Relaxed structures: Al2PAs

Films of Al2PAs with (11-20) faces were cut to different thicknesses. Each has the bulk's composition, and bare surfaces. Indices refer to the conventional cell of the ordered crystal (R3m). On the cubic axes of the simpler crystal in which P and As aren't told apart, (11-20) is of the type {110}. The in-plane lattice was held at the bulk's, and all atoms relaxed.

The (11-20) surface of Al2PAs (R3m), 11.8 Å film, relaxed in PBEsol (GPAW):
24
Lattice="6.8339 0 0 -2.277 6.4419 0 0 0 22.8539" pbc="T T F"
As 1.197 3.971 6.16
P 5.738 0.789 6.405
Al -0.874 3.029 7.029
Al 1.425 6.249 6.951
Al 2.231 3.311 8.302
Al 6.699 0.042 8.427
As 2.179 0.871 8.49
P 4.472 4.09 8.508
P 5.631 0.855 10.429
As 1.074 4.065 10.359
Al 3.384 0.073 10.49
Al 5.573 3.255 10.475
Al 6.712 0.034 12.379
Al 2.246 3.294 12.364
P 4.493 4.076 12.425
As 2.212 0.844 12.495
P 5.611 0.869 14.345
Al 5.561 3.263 14.427
As 1.041 4.092 14.364
Al 3.369 0.09 14.552
Al -2.012 6.25 15.825
Al 2.564 3.028 15.903
P 4.6 4.01 16.449
As 2.336 0.75 16.694

The (11-20) surface of Al2PAs (R3m), 15.8 Å film, relaxed in PBEsol (GPAW):
32
Lattice="6.8339 0 0 -2.277 6.4419 0 0 0 26.7955" pbc="T T F"
As 1.216 3.955 6.155
P 5.76 0.777 6.414
Al 1.444 6.235 6.937
Al -0.855 3.019 7.032
Al 2.248 3.299 8.3
Al 6.715 0.031 8.44
As 2.196 0.859 8.468
P 4.49 4.078 8.516
P 5.652 0.84 10.449
As 1.094 4.051 10.359
Al 3.406 0.058 10.459
Al 5.595 3.24 10.479
Al 6.732 0.023 12.41
As 2.216 0.839 12.44
Al 2.265 3.277 12.366
P 4.502 4.07 12.425
Al 3.404 0.056 14.429
P 5.64 0.849 14.37
Al 5.593 3.243 14.385
As 1.078 4.06 14.355
Al 6.733 0.019 16.317
Al 2.268 3.279 16.336
P 4.514 4.061 16.347
As 2.233 0.83 16.436
P 5.629 0.857 18.28
As 1.058 4.08 18.327
Al 5.577 3.252 18.355
Al 3.387 0.079 18.496
Al -1.993 6.24 19.764
Al 2.582 3.014 19.858
P 4.622 3.998 20.382
As 2.354 0.734 20.641
